Relaxed structures: C20H14N4

In C20H14N4 at 3 GPa, every H atom was replaced by F, Cl or Br. Each began in the structure of C20H14N4, and the atoms and the lattice relaxed at 3 GPa within its symmetry.

C20H14N4 (P-1), at 3 GPa, relaxed in r2SCAN+D3(BJ):
{"group": "P-1", "cell": {"a": 5.418, "b": 7.469, "c": 8.19, "alpha": 94.64, "beta": 104.31, "gamma": 99.72}, "sites": [["C", "2i", 0.0181, 0.7566, 0.9112], ["C", "2i", 0.0498, 0.3714, 0.3804], ["C", "2i", 0.0999, 0.2485, 0.257], ["C", "2i", 0.119, 0.5038, 0.6748], ["C", "2i", 0.1605, 0.3763, 0.5542], ["C", "2i", 0.1926, 0.6394, 0.9646], ["C", "2i", 0.2398, 0.5158, 0.8503], ["C", "2i", 0.2411, 0.1142, 0.711], ["C", "2i", 0.4462, 0.027, 0.7513], ["C", "2i", 0.4479, 0.7692, 0.4024], ["H", "2i", 0.0211, 0.1499, 0.9948], ["H", "2i", 0.0515, 0.098, 0.7336], ["H", "2i", 0.2265, 0.1551, 0.2997], ["H", "2i", 0.2797, 0.6431, 0.0986], ["H", "2i", 0.3527, 0.6855, 0.478], ["H", "2i", 0.3628, 0.4204, 0.8931], ["H", "2i", 0.4654, 0.9154, 0.8262], ["N", "2i", 0.3114, 0.2453, 0.6131], ["N", "2i", 0.3611, 0.8987, 0.3193]]}

C20H14N4 (P-1), at 3 GPa, relaxed in r2SCAN+D3(BJ)-ATM:
{"group": "P-1", "cell": {"a": 5.432, "b": 7.486, "c": 8.213, "alpha": 94.64, "beta": 104.55, "gamma": 99.56}, "sites": [["C", "2i", 0.0188, 0.7562, 0.9102], ["C", "2i", 0.0494, 0.3715, 0.3808], ["C", "2i", 0.0988, 0.2485, 0.2578], ["C", "2i", 0.1187, 0.5035, 0.6746], ["C", "2i", 0.16, 0.3762, 0.5544], ["C", "2i", 0.1922, 0.6385, 0.964], ["C", "2i", 0.239, 0.5149, 0.85], ["C", "2i", 0.2419, 0.1144, 0.7106], ["C", "2i", 0.447, 0.0275, 0.7509], ["C", "2i", 0.4486, 0.7688, 0.4017], ["H", "2i", 0.0198, 0.1502, 0.9961], ["H", "2i", 0.053, 0.0981, 0.7332], ["H", "2i", 0.2247, 0.1548, 0.3006], ["H", "2i", 0.279, 0.6419, 0.0979], ["H", "2i", 0.3539, 0.6848, 0.4767], ["H", "2i", 0.3613, 0.4193, 0.8931], ["H", "2i", 0.4667, 0.916, 0.8255], ["N", "2i", 0.3111, 0.2455, 0.6134], ["N", "2i", 0.3612, 0.8981, 0.319]]}

C20F14N4 (P-1), at 3 GPa, relaxed in r2SCAN+D3(BJ):
{"group": "P-1", "cell": {"a": 6.496, "b": 7.693, "c": 8.281, "alpha": 97.21, "beta": 97.92, "gamma": 94.83}, "sites": [["C", "2i", 0.012, 0.2646, 0.0825], ["C", "2i", 0.0535, 0.3802, 0.372], ["C", "2i", 0.0983, 0.4987, 0.6645], ["C", "2i", 0.1114, 0.2708, 0.239], ["C", "2i", 0.1418, 0.3784, 0.5353], ["C", "2i", 0.1474, 0.6274, 0.9518], ["C", "2i", 0.1868, 0.103, 0.6523], ["C", "2i", 0.1989, 0.5112, 0.8293], ["C", "2i", 0.3546, 0.0236, 0.7086], ["C", "2i", 0.4718, 0.2296, 0.5935], ["F", "2i", 0.0152, 0.9248, 0.3453], ["F", "2i", 0.0691, 0.1604, 0.9609], ["F", "2i", 0.2421, 0.637, 0.1048], ["F", "2i", 0.2706, 0.1758, 0.2605], ["F", "2i", 0.3522, 0.4132, 0.8713], ["F", "2i", 0.3587, 0.8866, 0.7908], ["F", "2i", 0.4061, 0.6571, 0.4657], ["N", "2i", 0.2629, 0.2405, 0.5756], ["N", "2i", 0.467, 0.8968, 0.3301]]}

C20F14N4 (P-1), at 3 GPa, relaxed in rVV10:
{"group": "P-1", "cell": {"a": 6.504, "b": 7.693, "c": 8.365, "alpha": 97.28, "beta": 97.89, "gamma": 95.43}, "sites": [["C", "2i", 0.0148, 0.2648, 0.0838], ["C", "2i", 0.0549, 0.3808, 0.3724], ["C", "2i", 0.098, 0.4991, 0.664], ["C", "2i", 0.1147, 0.2727, 0.2397], ["C", "2i", 0.1422, 0.3787, 0.5353], ["C", "2i", 0.1467, 0.6293, 0.9505], ["C", "2i", 0.1861, 0.1027, 0.6537], ["C", "2i", 0.1993, 0.5134, 0.8282], ["C", "2i", 0.3544, 0.0242, 0.7107], ["C", "2i", 0.4729, 0.2289, 0.5925], ["F", "2i", 0.0188, 0.9258, 0.3427], ["F", "2i", 0.0746, 0.1604, 0.9619], ["F", "2i", 0.2435, 0.6408, 0.1043], ["F", "2i", 0.2784, 0.1801, 0.2613], ["F", "2i", 0.3566, 0.4169, 0.87], ["F", "2i", 0.3575, 0.8877, 0.7965], ["F", "2i", 0.4024, 0.6578, 0.4697], ["N", "2i", 0.2628, 0.24, 0.5753], ["N", "2i", 0.466, 0.8971, 0.3299]]}

C20Cl14N4 (P-1), at 3 GPa, relaxed in r2SCAN+D3(BJ):
{"group": "P-1", "cell": {"a": 7.512, "b": 7.976, "c": 10.203, "alpha": 108.28, "beta": 105.04, "gamma": 92.18}, "sites": [["C", "2i", 0.0505, 0.2781, 0.1339], ["C", "2i", 0.0593, 0.3743, 0.3876], ["C", "2i", 0.0946, 0.5282, 0.6452], ["C", "2i", 0.1139, 0.6449, 0.9], ["C", "2i", 0.1199, 0.2675, 0.2695], ["C", "2i", 0.1446, 0.4003, 0.5344], ["C", "2i", 0.1824, 0.1668, 0.6438], ["C", "2i", 0.1943, 0.5661, 0.7936], ["C", "2i", 0.3234, 0.0789, 0.6915], ["C", "2i", 0.4364, 0.2444, 0.598], ["Cl", "2i", 0.0389, 0.8468, 0.3525], ["Cl", "2i", 0.1479, 0.1797, 0.0006], ["Cl", "2i", 0.2227, 0.6749, 0.0752], ["Cl", "2i", 0.2833, 0.1286, 0.2858], ["Cl", "2i", 0.3177, 0.9291, 0.7774], ["Cl", "2i", 0.4013, 0.6404, 0.4378], ["Cl", "2i", 0.4239, 0.5404, 0.8478], ["N", "2i", 0.2538, 0.2742, 0.5793], ["N", "2i", 0.4791, 0.1264, 0.6608]]}

C20Cl14N4 (P-1), at 3 GPa, relaxed in rVV10:
{"group": "P-1", "cell": {"a": 7.515, "b": 7.964, "c": 10.269, "alpha": 108.73, "beta": 105.19, "gamma": 92.6}, "sites": [["C", "2i", 0.0492, 0.2779, 0.1326], ["C", "2i", 0.0581, 0.3729, 0.3866], ["C", "2i", 0.0965, 0.5295, 0.6456], ["C", "2i", 0.1157, 0.6451, 0.9009], ["C", "2i", 0.1184, 0.2661, 0.2678], ["C", "2i", 0.1449, 0.3999, 0.5338], ["C", "2i", 0.184, 0.1663, 0.6443], ["C", "2i", 0.1972, 0.5683, 0.7945], ["C", "2i", 0.3263, 0.0796, 0.6926], ["C", "2i", 0.4383, 0.2434, 0.5961], ["Cl", "2i", 0.0387, 0.8467, 0.3499], ["Cl", "2i", 0.1482, 0.1801, 0.9987], ["Cl", "2i", 0.2248, 0.6739, 0.0771], ["Cl", "2i", 0.2817, 0.1248, 0.2826], ["Cl", "2i", 0.3239, 0.9335, 0.7833], ["Cl", "2i", 0.3978, 0.6419, 0.4417], ["Cl", "2i", 0.4302, 0.5464, 0.8495], ["N", "2i", 0.2546, 0.273, 0.5782], ["N", "2i", 0.4822, 0.1262, 0.6602]]}

C20Cl14N4 (P-1), at 3 GPa, relaxed in r2SCAN+D3(BJ)-ATM:
{"group": "P-1", "cell": {"a": 7.526, "b": 7.997, "c": 10.211, "alpha": 108.25, "beta": 105.12, "gamma": 92.01}, "sites": [["C", "2i", 0.0512, 0.2777, 0.1346], ["C", "2i", 0.0597, 0.3745, 0.388], ["C", "2i", 0.0942, 0.5283, 0.6453], ["C", "2i", 0.1128, 0.6451, 0.8996], ["C", "2i", 0.1204, 0.2674, 0.2703], ["C", "2i", 0.1446, 0.4006, 0.5348], ["C", "2i", 0.1822, 0.1672, 0.6437], ["C", "2i", 0.1934, 0.5662, 0.7936], ["C", "2i", 0.323, 0.079, 0.6913], ["C", "2i", 0.4361, 0.245, 0.5991], ["Cl", "2i", 0.0387, 0.8462, 0.3529], ["Cl", "2i", 0.1487, 0.1791, 0.0016], ["Cl", "2i", 0.221, 0.6745, 0.0748], ["Cl", "2i", 0.2832, 0.1281, 0.2871], ["Cl", "2i", 0.3169, 0.9286, 0.7761], ["Cl", "2i", 0.4021, 0.6396, 0.4362], ["Cl", "2i", 0.4225, 0.5399, 0.8482], ["N", "2i", 0.2537, 0.2748, 0.58], ["N", "2i", 0.4787, 0.1268, 0.6614]]}

C20Br14N4 (P-1), at 3 GPa, relaxed in r2SCAN+D3(BJ):
{"group": "P-1", "cell": {"a": 8.218, "b": 8.244, "c": 10.807, "alpha": 112.23, "beta": 108.64, "gamma": 92.72}, "sites": [["Br", "2i", 0.0274, 0.5321, 0.3549], ["Br", "2i", 0.1675, 0.8555, 0.0171], ["Br", "2i", 0.191, 0.4221, 0.0724], ["Br", "2i", 0.2822, 0.2135, 0.3054], ["Br", "2i", 0.3335, 0.8376, 0.7707], ["Br", "2i", 0.405, 0.7871, 0.3951], ["Br", "2i", 0.4261, 0.2849, 0.8768], ["C", "2i", 0.0622, 0.8821, 0.1527], ["C", "2i", 0.0638, 0.0246, 0.3959], ["C", "2i", 0.091, 0.1044, 0.647], ["C", "2i", 0.094, 0.2378, 0.8895], ["C", "2i", 0.1238, 0.0261, 0.2852], ["C", "2i", 0.146, 0.1319, 0.5445], ["C", "2i", 0.1821, 0.209, 0.7971], ["C", "2i", 0.1959, 0.4583, 0.6475], ["C", "2i", 0.3314, 0.5942, 0.6931], ["C", "2i", 0.4299, 0.3558, 0.6219], ["N", "2i", 0.2581, 0.3003, 0.5975], ["N", "2i", 0.4747, 0.5289, 0.6755]]}

C20Br14N4 (P-1), at 3 GPa, relaxed in rVV10:
{"group": "P-1", "cell": {"a": 8.231, "b": 8.246, "c": 10.796, "alpha": 111.98, "beta": 108.87, "gamma": 92.5}, "sites": [["Br", "2i", 0.0285, 0.5294, 0.3533], ["Br", "2i", 0.1675, 0.8532, 0.0127], ["Br", "2i", 0.1924, 0.4276, 0.0746], ["Br", "2i", 0.2834, 0.2138, 0.3027], ["Br", "2i", 0.3359, 0.8416, 0.7736], ["Br", "2i", 0.4001, 0.7882, 0.3956], ["Br", "2i", 0.4313, 0.2822, 0.8794], ["C", "2i", 0.0613, 0.8806, 0.1506], ["C", "2i", 0.0638, 0.0241, 0.395], ["C", "2i", 0.0919, 0.1043, 0.6477], ["C", "2i", 0.0951, 0.2388, 0.8912], ["C", "2i", 0.1238, 0.0246, 0.2834], ["C", "2i", 0.1465, 0.1316, 0.5442], ["C", "2i", 0.1834, 0.2089, 0.7983], ["C", "2i", 0.1969, 0.4595, 0.648], ["C", "2i", 0.3325, 0.5955, 0.6933], ["C", "2i", 0.4312, 0.3556, 0.6203], ["N", "2i", 0.259, 0.3005, 0.5972], ["N", "2i", 0.4761, 0.5296, 0.6744]]}

C20Br14N4 (P-1), at 3 GPa, relaxed in r2SCAN+D3(BJ)-ATM:
{"group": "P-1", "cell": {"a": 8.231, "b": 8.262, "c": 10.827, "alpha": 112.28, "beta": 108.6, "gamma": 92.83}, "sites": [["Br", "2i", 0.0274, 0.5332, 0.3555], ["Br", "2i", 0.1683, 0.8568, 0.0184], ["Br", "2i", 0.1901, 0.4207, 0.0719], ["Br", "2i", 0.2824, 0.2144, 0.3065], ["Br", "2i", 0.3329, 0.8367, 0.7703], ["Br", "2i", 0.406, 0.7869, 0.3941], ["Br", "2i", 0.4251, 0.285, 0.8769], ["C", "2i", 0.0629, 0.883, 0.1536], ["C", "2i", 0.0641, 0.0249, 0.3963], ["C", "2i", 0.0907, 0.1042, 0.6469], ["C", "2i", 0.0933, 0.237, 0.889], ["C", "2i", 0.1243, 0.0267, 0.286], ["C", "2i", 0.1459, 0.1319, 0.5448], ["C", "2i", 0.1814, 0.2086, 0.7969], ["C", "2i", 0.1957, 0.4578, 0.6474], ["C", "2i", 0.3311, 0.5937, 0.6931], ["C", "2i", 0.4295, 0.3559, 0.6228], ["N", "2i", 0.2579, 0.3002, 0.598], ["N", "2i", 0.4744, 0.5288, 0.6761]]}
